Relaxed structures: Sn3GeSi12

One point defect at a time was put into Sn3GeSi12: Sn-on-Si antisite (site 5 of 12); Sn-on-Si antisite (site 11 of 12); Sn vacancy (next to 3 Si and 1 Sn). The perfect cell has 32 atoms. Its lattice was held, and the atoms relaxed.

A neutral Sn-on-Si antisite (site 5 of 12) in Sn3GeSi12 (Cm), 32-atom cell, relaxed in r2SCAN:
32
Lattice="6.6335 1.992 0.0063 0 7.9681 0 -2.3993 -3.9841 13.7028" pbc="T T T"
Si 2.408 3.992 0.384
Si 2.419 7.962 0.383
Si 4.791 4.011 0.735
Si 4.805 7.943 0.718
Si 5.465 1.989 1.762
Si 5.449 5.981 1.856
Si 1.094 0 2.418
Si 1.1 3.987 2.434
Si 1.584 1.987 3.682
Si 1.567 5.984 3.695
Sn 4.112 1.961 3.876
Sn 4.083 5.998 3.974
Sn 4.857 3.948 5.53
Sn 4.88 7.997 5.598
Ge 0.731 1.993 5.985
Ge 0.775 5.978 6.023
Si 1.142 3.965 7.348
Si 1.083 0.022 7.361
Sn 3.541 0.118 7.934
Sn 3.598 3.861 7.904
Si 4.368 1.988 9.379
Sn 4.372 5.975 9.362
Si 0.081 -0.001 9.555
Si 0.256 3.987 9.572
Si 0.702 -1.976 10.821
Si 0.736 1.977 10.793
Si 3.075 1.979 11.302
Si 2.985 5.991 11.452
Si 3.667 0.023 12.495
Si 3.659 3.964 12.465
Si -0.581 1.995 12.845
Si -0.591 -1.994 12.868

A neutral Sn-on-Si antisite (site 5 of 12) in Sn3GeSi12 (Cm), 32-atom cell, relaxed in PBEsol (doubtful: it relaxed to a cell whose proportions differ from the given one's by over 8%):
32
Lattice="6.6147 1.974 0.0081 0 7.8959 0 -2.3889 -3.9479 13.7139" pbc="T T T"
Si 2.4 3.957 0.382
Si 2.413 7.889 0.383
Si 4.769 3.981 0.733
Si 4.785 7.864 0.709
Si 5.458 1.97 1.74
Si 5.442 5.928 1.857
Si 1.093 0 2.407
Si 1.106 3.951 2.426
Si 1.568 1.967 3.68
Si 1.549 5.932 3.693
Sn 4.095 1.928 3.847
Sn 4.065 5.96 3.964
Sn 4.842 3.904 5.54
Sn 4.876 7.934 5.634
Ge 0.739 1.976 5.983
Ge 0.796 5.923 6.026
Si 1.068 0.025 7.372
Si 1.132 3.926 7.361
Sn 3.585 3.822 7.914
Sn 3.518 0.117 7.956
Si 4.367 1.969 9.406
Sn 4.369 5.918 9.396
Si 0.089 -0.001 9.564
Si 0.27 3.951 9.582
Si 0.702 -1.955 10.835
Si 0.738 1.957 10.806
Si 3.066 1.96 11.316
Si 2.972 5.939 11.478
Si 3.668 0.028 12.515
Si 3.658 3.924 12.477
Si -0.577 1.978 12.849
Si -0.583 -1.976 12.878

A neutral Sn-on-Si antisite (site 11 of 12) in Sn3GeSi12 (Cm), 32-atom cell, relaxed in r2SCAN:
32
Lattice="6.6335 1.992 0.0063 0 7.9681 0 -2.3993 -3.9841 13.7028" pbc="T T T"
Si 2.419 3.984 0.367
Sn 2.427 7.967 0.394
Si 4.816 3.986 0.696
Si 4.991 7.967 0.729
Si 5.505 5.954 1.828
Si 5.468 2.014 1.852
Si 1.135 3.968 2.445
Si 1.041 0.02 2.606
Si 1.584 5.955 3.739
Si 1.592 2.017 3.774
Sn 4.116 5.985 3.942
Sn 4.109 1.977 3.977
Sn 4.854 3.993 5.61
Sn 4.881 7.954 5.623
Ge 0.777 5.95 6.04
Ge 0.747 2.019 6.055
Si 1.118 -0.002 7.35
Si 1.115 3.987 7.422
Sn 3.578 0.001 8.004
Sn 3.59 3.984 8.016
Si 4.353 1.986 9.347
Si 4.339 5.983 9.356
Si 0.07 -0.009 9.495
Si 0.048 3.992 9.564
Si 0.696 -1.968 10.745
Si 0.687 1.968 10.714
Si 3.017 1.99 11.25
Si 3.048 5.979 11.282
Si 3.636 0.022 12.406
Si 3.677 3.963 12.386
Si -0.598 1.876 12.737
Si -0.622 -1.877 12.757

A neutral Sn-on-Si antisite (site 11 of 12) in Sn3GeSi12 (Cm), 32-atom cell, relaxed in PBEsol (doubtful: it relaxed to a cell whose proportions differ from the given one's by over 8%):
32
Lattice="6.6147 1.974 0.0081 0 7.8959 0 -2.3889 -3.9479 13.7139" pbc="T T T"
Si 2.413 3.948 0.367
Sn 2.421 7.894 0.395
Si 4.795 3.95 0.688
Si 4.978 7.894 0.721
Si 5.459 1.999 1.84
Si 5.501 5.896 1.817
Si 1.141 3.929 2.435
Si 1.04 0.023 2.602
Si 1.564 5.899 3.736
Si 1.579 2.003 3.779
Sn 4.095 5.939 3.915
Sn 4.095 1.952 3.957
Sn 4.839 3.961 5.633
Sn 4.877 7.877 5.658
Ge 0.798 5.891 6.042
Ge 0.755 2.006 6.059
Si 1.104 -0.001 7.358
Si 1.106 3.95 7.442
Sn 3.555 0.004 8.027
Sn 3.575 3.945 8.038
Si 4.352 1.967 9.378
Si 4.332 5.93 9.381
Si 0.079 -0.011 9.504
Si 0.052 3.959 9.579
Si 0.69 1.95 10.721
Si 0.702 -1.95 10.759
Si 3.005 1.972 11.265
Si 3.038 5.924 11.3
Si 3.633 0.023 12.42
Si 3.676 3.926 12.395
Si -0.592 1.855 12.739
Si -0.618 -1.857 12.761

A neutral Sn vacancy (next to 3 Si and 1 Sn) in Sn3GeSi12 (Cm), 32-atom cell, relaxed in r2SCAN:
31
Lattice="6.6335 1.992 0.0063 0 7.9681 0 -2.3993 -3.9841 13.7028" pbc="T T T"
Si 2.413 4.006 0.349
Si 2.446 7.957 0.321
Si 4.858 7.948 0.572
Si 4.795 4.013 0.719
Si 5.443 1.961 1.749
Si 5.424 6.023 1.869
Si 1.081 -0.003 2.376
Si 1.126 4.012 2.431
Si 1.637 1.981 3.645
Si 1.446 6.017 3.764
Sn 4.173 1.562 3.98
Sn 4.058 6.433 4.112
Sn 4.854 3.959 5.44
Ge 0.773 1.983 5.955
Ge 0.405 6.002 6.118
Si 1.357 -0.013 7.239
Si 1.124 3.988 7.324
Sn 4.128 -0.052 7.437
Sn 3.64 3.989 7.905
Si 4.487 1.909 9.115
Si 4.424 6.031 9.201
Si 0.231 0.016 9.43
Si 0.126 3.953 9.505
Si 0.743 -1.986 10.704
Si 0.79 1.976 10.709
Si 3.172 1.945 11.109
Si 3.109 6.018 11.166
Si 3.738 3.973 12.265
Si 3.699 0.011 12.41
Si -0.543 -1.984 12.798
Si -0.526 1.99 12.761

A neutral Sn vacancy (next to 3 Si and 1 Sn) in Sn3GeSi12 (Cm), 32-atom cell, relaxed in PBEsol (doubtful: it relaxed to a cell whose proportions differ from the given one's by over 8%):
31
Lattice="6.6147 1.974 0.0081 0 7.8959 0 -2.3889 -3.9479 13.7139" pbc="T T T"
Si 2.449 7.885 0.327
Si 2.41 3.973 0.354
Si 4.852 7.873 0.575
Si 4.783 3.986 0.734
Si 5.441 1.947 1.755
Si 5.419 5.975 1.9
Si 1.098 0 2.38
Si 1.141 3.98 2.439
Si 1.656 1.967 3.657
Si 1.456 5.968 3.778
Sn 4.196 1.538 4.003
Sn 4.063 6.393 4.161
Sn 4.845 3.918 5.465
Ge 0.786 1.969 5.962
Ge 0.37 5.96 6.088
Si 1.347 -0.024 7.244
Si 1.104 3.97 7.325
Sn 4.113 -0.085 7.352
Sn 3.613 3.952 7.929
Si 4.46 1.845 9.1
Si 4.399 6.001 9.215
Si 0.216 0.01 9.423
Si 0.117 3.921 9.508
Si 0.733 -1.966 10.715
Si 0.781 1.955 10.714
Si 3.159 1.917 11.105
Si 3.091 5.97 11.183
Si 3.733 3.932 12.267
Si 3.692 0.015 12.436
Si -0.537 -1.966 12.81
Si -0.521 1.974 12.767
